Mg5InSi (P4/mmm)

This crystal was modelled from Mg5InAl (P4/mmm) by replacing Al by Si.

Method
Structure relaxed by r2SCAN in our DFT code. Relaxed separately: PBEsol (our DFT code) and the machine-learned potential SevenNet-0.

Computing times, on virtual CPUs of a shared AMD EPYC server
Method | k-points | One run
r2SCAN (our DFT code) | 8×8×5 | 44 s on 1 CPU
PBEsol (our DFT code) | 8×8×5 | 20 s on 1 CPU
SCAN+rVV10 (VASP) | 8×8×5 | not given
r2SCAN+D3(BJ) (our DFT code) | 8×8×5 | 26 s on 1 CPU
HSE06 (our DFT code) | 7×7×4 | 38 s on 4 CPUs
SevenNet-0 | n/a | under 1 s on 1 CPU
One run is the wall time to compute the 7-atom cell from scratch, at fixed geometry with those k-points, plus any analysis of its bands, orbitals and charges, which differs between methods.

In a related crystal, the density of states at E_F still moved on a denser k-mesh. The resistivity is only the part that phonons cause in a perfect, ordered crystal, by the Boltzmann equation with harmonic phonons and no thermal expansion. In tests, half of 74 compounds measured 1.1 to 2 times r2SCAN's value, or 1.2 to 2.1 times PBEsol's, in part from their defects. A quarter measured more, carbides often several times as much, and a few about a third less than was computed. The mean over directions is the inverse of the mean conductivity, and is near a polycrystal's value. The density of states is a broadened average over interpolated bands, and can be 20% or more from the value at the Fermi level itself. A review of the runs doubts the density of states from PBEsol (our DFT code), r2SCAN (our DFT code), SCAN+rVV10 (VASP), r2SCAN+D3(BJ) (our DFT code) and HSE06 (our DFT code), as the k-mesh, or the interpolation on it, may be too coarse.

Properties
Formation energy (eV/atom): r2SCAN gives −0.059, PBEsol gives −0.054, SevenNet-0 gives −0.016
Volume per atom (Å³): r2SCAN gives 22.04, PBEsol gives 21.90, SevenNet-0 gives 22.42
Resistivity from phonons at 300 K (mean over directions), in μΩ cm: r2SCAN gives 10.89, PBEsol gives 11.43
Bulk modulus (GPa): PBEsol gives 46, SevenNet-0 gives 41
Density of states at E_F (states/eV per atom): r2SCAN gives 0.31, PBEsol gives 0.34
Highest phonon at Γ (cm⁻¹): PBEsol gives 295, SevenNet-0 gives 241

It has no band gap in r2SCAN. It has none in HSE06 either.

Stability
At 0 K, r2SCAN finds no imaginary vibration in a supercell of 126 atoms.

Structure
The crystal is tetragonal, P4/mmm (No. 123), with a = 4.476 Å, c = 7.701 Å. Its sites are Mg 1a (0, 0, 0), 4i (0, 1/2, 0.289); Si 1d (1/2, 1/2, 1/2); In 1c (1/2, 1/2, 0).